Relaxed structures: BaNiO3

In BaNiO3, one O atom in 18 was replaced by Be, Si or Ge. All runs used one cell of 30 atoms, in which the atoms and the lattice relaxed.

Be substituting for O in BaNiO3 (P63/mmc), 1 in 18, spin-polarized, relaxed in r2SCAN:
30
Lattice="3.0107 4.8968 5.0203 -5.4594 0 4.6966 3.0107 -4.8968 5.0203" pbc="T T T"
Ni 0.141 0.094 2.478
O 1.417 -0.633 3.642
O -1.136 -0.633 3.727
O 0.141 1.506 3.684
Ni 0.14 0.094 4.89
O -3.97 1.005 5.753
Ba -2.589 -1.84 6.033
Ba 2.921 -1.542 6.023
Be -2.589 1.166 6.033
O 0.104 -1.307 6.134
O 1.386 0.825 6.131
O 1.905 -4.072 6.258
O -1.208 1.005 6.312
O 3.188 3.59 6.255
Ba 0.371 3.355 6.366
Ni 0.218 0.135 7.409
Ba 0.249 -3.155 8.099
O -1.236 4.255 8.424
O 1.495 -0.646 8.462
O 0.328 1.63 8.513
O -2.495 -3.267 8.573
O -0.932 -0.642 8.662
Ba 3.151 1.629 8.705
O 4.808 -0.646 8.947
Ba -2.416 1.742 8.987
Ni -2.386 -4.762 9.676
Ni 0.379 -0.041 9.838
O 1.68 0.598 10.998
O -0.837 0.598 11.108
Ni 0.465 -0.041 12.268

Be substituting for O in BaNiO3 (P63/mmc), 1 in 18, spin-polarized, relaxed in PBEsol:
30
Lattice="3.0228 4.8301 5.0329 -5.3793 0 4.6471 3.0228 -4.8301 5.0329" pbc="T T T"
Ni 0.158 0.096 2.469
O 1.442 -0.625 3.622
O -1.109 -0.625 3.735
O 0.167 1.502 3.678
Ni 0.176 0.096 4.887
O -3.902 1.006 5.686
Ba -2.523 -1.809 6.002
Ba 2.934 -1.522 6.018
Be -2.523 1.198 6.002
O 0.151 -1.31 6.126
O 1.433 0.813 6.112
O 1.923 -4.017 6.277
O -1.144 1.006 6.318
O 3.205 3.52 6.263
Ba 0.421 3.308 6.371
Ni 0.274 0.127 7.397
Ba 0.295 -3.114 8.089
O -1.162 4.182 8.371
O -2.421 -3.206 8.523
O 1.556 -0.654 8.453
O 0.397 1.624 8.514
O -0.861 -0.649 8.665
Ba 3.189 1.608 8.711
Ba -2.318 1.716 8.948
O 4.822 -0.654 8.969
Ni -2.298 -4.703 9.64
Ni 0.456 -0.05 9.825
O 1.755 0.592 10.978
O -0.755 0.592 11.091
Ni 0.543 -0.05 12.245

Be substituting for O in BaNiO3 (P63/mmc), 1 in 18, spin-polarized, relaxed in r2SCAN+rVV10:
30
Lattice="2.9534 4.8571 4.9669 -5.4702 0 4.7155 2.9534 -4.8571 4.9669" pbc="T T T"
Ni 0.117 0.097 2.462
O 1.387 -0.628 3.629
O -1.169 -0.628 3.696
O 0.109 1.515 3.662
Ni 0.102 0.097 4.863
O -4.008 0.995 5.79
Ba -2.626 -1.795 6.02
Ba 2.868 -1.53 6
Be -2.626 1.22 6.02
O 0.065 -1.311 6.089
O 1.348 0.821 6.109
O 1.824 -4.036 6.182
O -1.244 0.995 6.25
O 3.106 3.547 6.203
Ba 0.304 3.327 6.292
Ni 0.162 0.126 7.364
Ba 0.184 -3.147 8.05
O 1.429 -0.657 8.427
O -1.294 4.202 8.412
O -2.551 -3.242 8.539
O 0.253 1.615 8.468
O -1.004 -0.655 8.595
Ba 3.063 1.635 8.629
O 4.696 -0.657 8.832
Ba -2.483 1.71 8.957
Ni -2.461 -4.731 9.643
Ni 0.296 -0.048 9.781
O 1.583 0.605 10.941
O -0.928 0.605 11.033
Ni 0.359 -0.048 12.193

Si substituting for O in BaNiO3 (P63/mmc), 1 in 18, spin-polarized, relaxed in r2SCAN:
30
Lattice="2.8963 4.7772 4.9351 -5.9055 0 4.9962 2.8963 -4.7772 4.9351" pbc="T T T"
Ni 0.003 0.02 2.487
O 1.304 -0.717 3.608
O -0.028 1.425 3.717
O -1.361 -0.717 3.825
Ni -0.059 0.02 4.947
Ba 0.259 3.264 5.83
O 1.722 -3.985 6.109
O 3.081 3.461 6.134
Ba -2.981 -1.615 6.215
O -0.241 -1.316 6.234
O 1.118 0.792 6.259
Ba 2.581 -1.513 6.538
O -1.702 1.578 6.478
Ni -0.07 0.036 7.521
Ba -0.133 -3.369 8.157
O -3.083 -3.436 8.521
O 4.501 -0.893 8.457
O -1.282 -0.76 8.701
Ba 2.868 1.716 8.652
O -1.783 4.017 8.664
O 1.236 -0.893 8.846
O 0.017 1.341 8.844
Ba -2.933 1.408 9.208
Ni -0.044 -0.136 9.956
O -1.363 -3.2 10.887
Si -0.085 -2.318 11.15
O -1.335 0.555 11.128
O 1.165 0.555 11.172
Ni -0.126 -0.136 12.344
Ni -0.099 0.036 14.778

Si substituting for O in BaNiO3 (P63/mmc), 1 in 18, spin-polarized, relaxed in PBEsol:
30
Lattice="2.685 4.7181 4.8239 -5.9902 0 5.1862 2.685 -4.7181 4.8239" pbc="T T T"
Ni -0.073 0.055 2.491
O -1.421 -0.676 3.669
O 1.111 -0.676 3.748
O -0.155 1.454 3.709
Ni -0.237 0.055 4.926
Ba 0.07 3.255 5.775
O 1.48 -3.898 5.998
O 2.841 3.429 6.077
O -0.466 -1.289 6.164
O 0.895 0.82 6.243
O -1.854 1.497 6.178
Ba -3.15 -1.722 6.302
O -4.446 1.497 6.426
Ba 2.305 -1.463 6.466
Ni -0.361 0.089 7.457
Ba -0.39 -3.29 8.169
O 4.159 -0.846 8.349
O -1.616 -0.735 8.548
Ba 2.53 1.67 8.532
O -3.292 -3.327 8.653
O 0.901 -0.846 8.715
O -0.323 1.392 8.774
O -1.999 3.983 8.88
Ba -3.225 1.428 9.258
Ni -0.409 -0.236 9.895
Ni -3.254 -4.629 9.97
Si -0.465 -2.293 11.126
O -1.715 0.411 11.082
O 0.784 0.411 11.169
Ni -0.521 -0.236 12.356

Si substituting for O in BaNiO3 (P63/mmc), 1 in 18, spin-polarized, relaxed in r2SCAN+rVV10:
30
Lattice="2.8726 4.737 4.9083 -5.8663 0 4.9745 2.8726 -4.737 4.9083" pbc="T T T"
Ni 0.009 0.032 2.474
O 1.302 -0.709 3.602
O -0.03 1.435 3.698
O -1.363 -0.709 3.794
Ni -0.07 0.032 4.922
Ba 0.248 3.252 5.83
O -4.242 1.506 5.952
O 1.702 -3.938 6.07
O 3.05 3.423 6.108
Ba -2.963 -1.58 6.185
O -0.238 -1.314 6.196
O 1.11 0.799 6.234
O -1.684 1.506 6.418
Ba 2.564 -1.485 6.474
Ni -0.09 0.044 7.479
Ba -0.124 -3.325 8.107
O 4.462 -0.882 8.422
O -3.047 -3.392 8.478
Ba 2.842 1.687 8.606
O -1.754 3.973 8.621
O -1.301 -0.764 8.657
O 1.222 -0.882 8.79
O -0.007 1.345 8.801
Ba -2.93 1.412 9.172
Ni -2.964 -4.694 9.799
Ni -0.057 -0.138 9.903
Si -0.091 -2.336 11.093
O -1.34 0.554 11.081
O 1.158 0.554 11.106
Ni -0.125 -0.138 12.284

Ge substituting for O in BaNiO3 (P63/mmc), 1 in 18, spin-polarized, relaxed in r2SCAN:
30
Lattice="3.0713 4.7468 5.0945 -5.6016 0 4.7836 3.0713 -4.7468 5.0945" pbc="T T T"
Ni 0.192 0.125 2.519
O 1.468 -0.655 3.655
O 0.135 1.505 3.743
O -1.197 -0.655 3.832
Ni 0.078 0.125 4.967
O -3.973 1.218 5.779
Ba 2.777 -1.499 5.941
Ba -2.666 -1.586 6.135
Ge -2.666 2.365 6.135
O -0.004 -1.261 6.231
O 2.005 -3.923 6.319
O 1.336 0.824 6.262
O 3.346 3.486 6.349
O -1.358 1.218 6.491
Ba 0.565 3.248 6.64
Ni 0.18 0.109 7.53
Ba 0.205 -3.185 8.15
O 1.462 -0.737 8.504
O -2.601 -3.292 8.566
O -1.297 4.024 8.625
O -0.963 -0.723 8.739
O 0.341 1.455 8.799
Ba 3.207 1.543 8.838
O 4.952 -0.737 9.171
Ba -2.465 1.562 9.214
Ni -2.44 -4.638 9.835
Ni 0.372 -0.264 9.942
O 1.665 0.305 11.172
O -0.853 0.305 11.287
Ni 0.439 -0.264 12.517

Ge substituting for O in BaNiO3 (P63/mmc), 1 in 18, spin-polarized, relaxed in PBEsol:
30
Lattice="3.0788 4.6965 5.0974 -5.4895 0 4.7104 3.0788 -4.6965 5.0974" pbc="T T T"
Ni 0.21 0.138 2.51
O 1.45 -0.623 3.69
O 0.167 1.512 3.726
O -1.116 -0.623 3.763
Ni 0.124 0.138 4.942
O -3.923 1.12 5.832
Ba 2.809 -1.477 5.942
Ba -2.578 -1.618 6.081
Ge -2.578 2.318 6.081
O 0.065 -1.272 6.175
O 1.395 0.814 6.196
O -1.233 1.12 6.331
O 2.018 -3.883 6.354
O 3.348 3.424 6.375
Ba 0.604 3.219 6.608
Ni 0.248 0.11 7.474
Ba 0.246 -3.121 8.118
O -2.493 -3.206 8.541
O 1.549 -0.743 8.478
O -1.188 3.987 8.56
O -0.888 -0.709 8.7
O 0.416 1.49 8.719
Ba 3.246 1.468 8.824
Ba -2.322 1.575 9.142
O 4.943 -0.743 9.169
Ni -2.325 -4.586 9.786
Ni 0.458 -0.255 9.897
O 1.757 0.342 11.114
O -0.754 0.342 11.244
Ni 0.544 -0.255 12.461

Ge substituting for O in BaNiO3 (P63/mmc), 1 in 18, spin-polarized, relaxed in r2SCAN+rVV10:
30
Lattice="3.0375 4.7173 5.0567 -5.5832 0 4.7742 3.0375 -4.7173 5.0567" pbc="T T T"
Ni 0.184 0.133 2.503
O 1.456 -0.645 3.637
O 0.123 1.52 3.722
O -1.21 -0.645 3.807
Ni 0.062 0.133 4.941
O -3.977 1.187 5.781
Ba 2.749 -1.485 5.926
Ba -2.669 -1.59 6.109
Ge -2.669 2.345 6.109
O -0.013 -1.264 6.188
O 1.323 0.821 6.235
O 1.96 -3.897 6.266
O 3.297 3.453 6.313
O -1.361 1.187 6.437
Ba 0.534 3.232 6.575
Ni 0.155 0.106 7.485
Ba 0.186 -3.173 8.107
O -2.606 -3.264 8.524
O 1.436 -0.737 8.461
O -1.308 3.988 8.589
O -0.992 -0.729 8.686
O 0.306 1.453 8.751
Ba 3.16 1.547 8.779
O 4.885 -0.737 9.097
Ba -2.485 1.544 9.168
Ni -2.455 -4.611 9.79
Ni 0.339 -0.259 9.885
O 1.625 0.323 11.109
O -0.888 0.323 11.222
Ni 0.398 -0.259 12.446
